Relaxed structures: Gd3ScO

In Gd3ScO, every O atom was replaced by C, N or S. Each began in the structure of Gd3ScO, and the atoms and the lattice relaxed within its symmetry.

Gd3ScC (Pm-3m), spin-polarized, relaxed in r2SCAN:
{"group": "Pm-3m", "cell": {"a": 5.07}, "sites": [["C", "1b", 0.5, 0.5, 0.5], ["Gd", "3c", 0, 0.5, 0.5], ["Sc", "1a", 0, 0, 0]]}

Gd3ScC (Pm-3m), spin-polarized, relaxed in HSE06:
{"group": "Pm-3m", "cell": {"a": 5.085}, "sites": [["C", "1b", 0.5, 0.5, 0.5], ["Gd", "3c", 0, 0.5, 0.5], ["Sc", "1a", 0, 0, 0]]}

Gd3ScN (Pm-3m), spin-polarized, relaxed in r2SCAN:
{"group": "Pm-3m", "cell": {"a": 4.977}, "sites": [["Gd", "3c", 0, 0.5, 0.5], ["N", "1b", 0.5, 0.5, 0.5], ["Sc", "1a", 0, 0, 0]]}

Gd3ScN (Pm-3m), spin-polarized, relaxed in HSE06:
{"group": "Pm-3m", "cell": {"a": 4.991}, "sites": [["Gd", "3c", 0, 0.5, 0.5], ["N", "1b", 0.5, 0.5, 0.5], ["Sc", "1a", 0, 0, 0]]}

Gd3ScS (Pm-3m), spin-polarized, unstable to distortion according to a learned potential, relaxed in r2SCAN:
{"group": "Pm-3m", "cell": {"a": 5.345}, "sites": [["Gd", "3c", 0, 0.5, 0.5], ["S", "1b", 0.5, 0.5, 0.5], ["Sc", "1a", 0, 0, 0]]}

Gd3ScS (Pm-3m), spin-polarized, unstable to distortion according to a learned potential, relaxed in HSE06:
{"group": "Pm-3m", "cell": {"a": 5.35}, "sites": [["Gd", "3c", 0, 0.5, 0.5], ["S", "1b", 0.5, 0.5, 0.5], ["Sc", "1a", 0, 0, 0]]}

Gd3ScC (Pm-3m), held on the lattice of Gd3ScO, spin-polarized, relaxed in PBEsol:
{"group": "Pm-3m", "cell": {"a": 4.827}, "sites": [["C", "1b", 0.5, 0.5, 0.5], ["Gd", "3c", 0, 0.5, 0.5], ["Sc", "1a", 0, 0, 0]]}

Gd3ScC (Pm-3m), held on the lattice of Gd3ScO, spin-polarized, relaxed in r2SCAN:
{"group": "Pm-3m", "cell": {"a": 4.963}, "sites": [["C", "1b", 0.5, 0.5, 0.5], ["Gd", "3c", 0, 0.5, 0.5], ["Sc", "1a", 0, 0, 0]]}

Gd3ScC (Pm-3m), held on the lattice of Gd3ScO, spin-polarized, relaxed in HSE06:
{"group": "Pm-3m", "cell": {"a": 4.982}, "sites": [["C", "1b", 0.5, 0.5, 0.5], ["Gd", "3c", 0, 0.5, 0.5], ["Sc", "1a", 0, 0, 0]]}
